Relaxed structures: PbTiO2S

In PbTiO2S, every S atom was replaced by Se or Te. Each began in the structure of PbTiO2S, and the atoms and the lattice relaxed within its symmetry.

PbTiO2S (P4mm), relaxed in PBEsol (GPAW):
{"group": "P4mm", "cell": {"a": 3.803, "c": 5.67}, "sites": [["O", "2c", 0, 0.5, 0.4835], ["Pb", "1a", 0, 0, 0.1884], ["S", "1b", 0.5, 0.5, 0.9664], ["Ti", "1b", 0.5, 0.5, 0.5685]]}
